Relaxed structures: InGa2Al2Sb5

In InGa2Al2Sb5, one Sb atom in 15 (next to 1 Al and 3 In) was replaced by Ge, Se or Te. All runs used one cell of 30 atoms, in which the atoms and the lattice relaxed.

InGa2Al2Sb5 (Cm), relaxed in PBE (VASP):
{"group": "Cm", "cell": {"a": 7.722, "b": 4.463, "c": 18.426, "beta": 98.02}, "sites": [["Al", "2a", 0.1981, 0, 0.5937], ["Al", "2a", 0.2992, 0.5, 0.3975], ["Ga", "2a", 0.0022, 0, 0.0063], ["Ga", "2a", 0.4005, 0, 0.2015], ["In", "2a", 0.1007, 0.5, 0.8024], ["Sb", "2a", 0.0512, 0, 0.1536], ["Sb", "2a", 0.1528, 0.5, 0.9586], ["Sb", "2a", 0.2467, 0, 0.741], ["Sb", "2a", 0.3488, 0.5, 0.5458], ["Sb", "2a", 0.4498, 0, 0.3496]]}

Ge substituting for Sb (next to 1 Al and 3 In) in InGa2Al2Sb5 (Cm), 1 in 15, relaxed in PBE (VASP):
30
Lattice="0 7.6795 0.0271 6.6585 3.8398 0.0136 0 -2.6241 -18.1" pbc="T T T"
Ga 2.219 1.214 -18.007
Ga 0.005 5.066 -17.992
Ga 4.434 5.066 -17.992
Sb 2.219 1.237 -15.311
Sb 4.441 5.073 -15.298
Sb 6.656 8.912 -15.285
Ga 0 2.509 -14.433
Ga 4.439 2.509 -14.433
Ga 2.219 6.347 -14.426
Sb 4.44 2.518 -11.738
Sb 2.219 6.356 -11.728
Sb 6.658 6.358 -11.725
Al 0.003 -0.046 -10.873
Al 2.219 3.79 -10.858
Al 4.436 7.633 -10.846
Sb 0.012 -0.034 -8.177
Sb 2.219 3.786 -8.161
Sb 4.427 7.646 -8.15
Al -0.001 5.074 -7.297
Al 4.44 5.074 -7.297
Al 2.219 1.231 -7.218
Ge 2.219 1.281 -4.723
Sb 0 5.117 -4.615
Sb 4.439 5.117 -4.615
In 0.149 2.456 -3.655
In 4.29 2.456 -3.655
In 2.219 6.554 -3.641
Sb 4.44 2.573 -0.789
Sb 2.219 6.413 -0.772
Sb 6.657 6.413 -0.776

Se substituting for Sb (next to 1 Al and 3 In) in InGa2Al2Sb5 (Cm), 1 in 15, relaxed in PBE (VASP):
30
Lattice="0 7.7481 -0.0051 6.6995 3.874 -0.0026 0 -2.5704 -18.0794" pbc="T T T"
Ga 2.233 1.319 -17.982
Ga 4.483 5.171 -17.989
Ga 6.683 9.045 -17.992
Sb 2.233 1.307 -15.288
Sb 4.47 5.168 -15.297
Sb 6.695 9.042 -15.3
Ga 4.471 2.593 -14.456
Ga 2.233 6.465 -14.47
Ga 6.695 6.467 -14.458
Sb 2.233 6.456 -11.754
Sb 4.476 2.595 -11.747
Sb 6.69 6.47 -11.75
Al 0.016 0.017 -10.898
Al 2.233 3.869 -10.901
Al 4.451 7.765 -10.903
Sb 0.016 0.013 -8.184
Sb 2.233 3.858 -8.186
Sb 4.451 7.761 -8.189
Al 0 5.171 -7.375
Al 4.466 5.171 -7.375
Al 2.233 1.297 -7.265
Se 2.233 1.298 -4.724
Sb 0.005 5.167 -4.697
Sb 4.461 5.167 -4.697
In 0.026 2.57 -3.59
In 4.44 2.57 -3.59
In 2.233 6.502 -3.585
Sb 0.028 2.565 -0.743
Sb 4.439 2.565 -0.743
Sb 2.233 6.488 -0.738

Te substituting for Sb (next to 1 Al and 3 In) in InGa2Al2Sb5 (Cm), 1 in 15, relaxed in PBE (VASP):
30
Lattice="0 7.7919 -0.0073 6.7247 3.896 -0.0037 0 -2.5798 -18.1715" pbc="T T T"
Ga 4.498 5.209 -18.051
Ga 6.71 9.105 -18.055
Ga 2.242 1.327 -18.05
Sb 2.242 1.313 -15.358
Sb 0.001 5.2 -15.362
Sb 4.482 5.2 -15.362
Ga 4.487 2.61 -14.532
Ga 2.242 6.509 -14.535
Ga 6.721 6.506 -14.535
Sb 4.486 2.608 -11.819
Sb 2.242 6.5 -11.82
Sb 6.722 6.504 -11.823
Al 0.005 0.014 -10.983
Al 2.242 3.905 -10.986
Al 4.478 7.806 -10.991
Sb 2.242 3.912 -8.268
Sb 6.721 3.901 -8.269
Sb 4.487 7.797 -8.272
Al 2.242 1.311 -7.469
Al 4.484 5.207 -7.434
Al 6.724 9.103 -7.438
Te 2.242 1.305 -4.726
Sb 0.008 5.196 -4.739
Sb 4.475 5.196 -4.739
In 6.647 6.54 -3.553
In 4.561 2.644 -3.55
In 2.242 6.425 -3.537
Sb 0.015 2.583 -0.709
Sb 4.468 2.583 -0.709
Sb 2.242 6.513 -0.696
